Computed properties of Sn2GeSSe5 (P3m1)

The starting structure is that of SnSe2 (P-3m1), with 1/3 of the Sn replaced by Ge and 1/6 of the Se replaced by S in one ordered arrangement.

How was it computed?
Our DFT code relaxed the cell in r2SCAN+rVV10, with our DFT code's soft PAW datasets, plane waves to 500 eV, Gaussian smearing of 0.02 eV. That geometry also served for the hybrid HSE06 (VASP). A copy was also relaxed with rVV10 (our DFT code).

Computing times, on virtual CPUs of a shared AMD EPYC server
Method | k-points | One run
r2SCAN+rVV10 (our DFT code) | 8×8×2 | 98 s on 1 CPU
r2SCAN+rVV10 (VASP) | 8×8×2 | not given
rVV10 (our DFT code) | 8×8×2 | 51 s on 1 CPU
revTPSS (VASP) | 8×8×2 | not given
mBEEF (VASP) | 8×8×2 | not given
CAM-B3LYP (VASP) | 4×4×1 | not given
HSE06 (VASP) | 4×4×1 | not given
One run is the wall time to compute the 9-atom cell from scratch, at fixed geometry with those k-points, plus any analysis of its bands, orbitals and charges, which differs between methods.

The formation energy's elemental references include the S8 molecule.

What does the calculation predict?
Property | r2SCAN+rVV10 | HSE06 | rVV10
Band gap (eV) | 0.25 | 0.65 | 0.00
Formation energy (eV/atom) | −0.340 | n/a | −0.227
Volume per atom (Å³) | 24.62 | n/a | 25.21
Bulk modulus (GPa) | 34 | n/a | 36
Shear modulus (GPa) | 19 | n/a | 14

CAM-B3LYP typically makes a semiconductor's gap 2.5 eV too wide. The hybrid CAM-B3LYP in the program VASP disagrees on the band gap, giving 3.13 eV.

What is known of its stability?
At 0 K, rVV10 finds no imaginary vibration at the zone centre.

Where are the atoms?
The crystal is trigonal (P3m1). Its primitive cell in POSCAR format:
Sn2GeSSe5
1.0
3.7269 0 0
-1.8634 3.2276 0
0 0 18.4192
S Ge Se Sn
1 1 5 2
Direct
0 0 0.2561
0.3333 0.6667 0.3276
0.6667 0.3333 0.0952
0 0 0.5748
0.6667 0.3333 0.4059
0 0 0.9207
0.6667 0.3333 0.7494
0.3333 0.6667 0.0081
0.3333 0.6667 0.6622